Relaxed structures: AlB6N7

In AlB6N7, one N atom in 28 (site 2 of 3) was replaced by C or O. All runs used one cell of 56 atoms, in which the atoms and the lattice relaxed.

AlB6N7 (R3), relaxed in rVV10:
{"group": "R3", "cell": {"a": 6.802, "c": 9.959}, "sites": [["Al", "3a", 0, 0, 0.0796], ["B", "9b", 0.0354, 0.8047, 0.6632], ["B", "9b", 0.1423, 0.4282, 0.9872], ["N", "3a", 0, 0, 0.2829], ["N", "9b", 0.056, 0.787, 0.0135], ["N", "9b", 0.1367, 0.4322, 0.3243]]}

C substituting for N (site 2 of 3) in AlB6N7 (R3), 1 in 28, spin-polarized, relaxed in rVV10:
56
Lattice="6.7714 3.9316 -3.3012 6.8209 -3.9433 3.3855 -0.0147 -7.8819 -3.3513" pbc="T T T"
Al 6.765 -3.937 -5.853
N 6.775 -3.973 -3.826
N 9.259 -4.804 -3.468
B 8.261 -3.731 -3.517
N 8.232 0.262 -3.47
N 2.844 -7.292 -3.437
N 9.639 -7.326 -3.37
B 8.728 -6.162 -3.367
B 1.938 -6.115 -3.383
N 4.846 -5.698 -3.397
N 11.646 -5.703 -3.363
B 6.291 -5.373 -3.448
N 2.457 -4.743 -3.434
B 3.928 -4.555 -3.357
B 5.818 -2.816 -3.447
N 6.229 -1.376 -3.413
B 7.675 -1.099 -3.423
N 5.845 1.166 -3.383
B 7.313 1.387 -3.367
B 4.287 -7.072 -3.35
B 11.083 -7.08 -3.302
B 10.72 -4.571 -3.331
B 5.32 -0.204 -3.333
N 7.31 -6.319 -3.186
N 4.497 -3.241 -3.182
C 8.541 -2.304 -3.204
Al 6.775 -7.892 -2.496
Al 3.382 -1.985 -2.528
Al 10.196 -1.977 -2.381
N 6.797 -7.879 -0.469
N 3.405 -1.967 -0.499
N 10.203 -1.98 -0.372
B 6.319 -9.292 -0.097
B 8.261 -7.598 -0.091
B 5.82 -6.755 -0.083
B 2.914 -3.374 -0.134
N 5.868 -2.785 -0.055
B 4.859 -1.691 -0.101
B 2.432 -0.831 -0.133
N 6.254 -5.331 -0.039
B 7.702 -5.1 0.022
B 5.343 -4.154 0.008
N 8.263 -3.725 -0.016
B 9.708 -3.39 -0.031
B 7.337 -2.587 0.028
B 11.658 -1.693 -0.012
B 9.221 -0.861 -0.031
N 1.106 -1.239 0.121
N 7.341 -10.228 0.162
N 4.501 -7.185 0.191
N 8.562 -6.245 0.181
N 3.922 -4.32 0.182
N 10.727 -4.332 0.221
N 7.895 -1.275 0.214
N 5.151 -0.338 0.189
N 11.956 -0.335 0.238
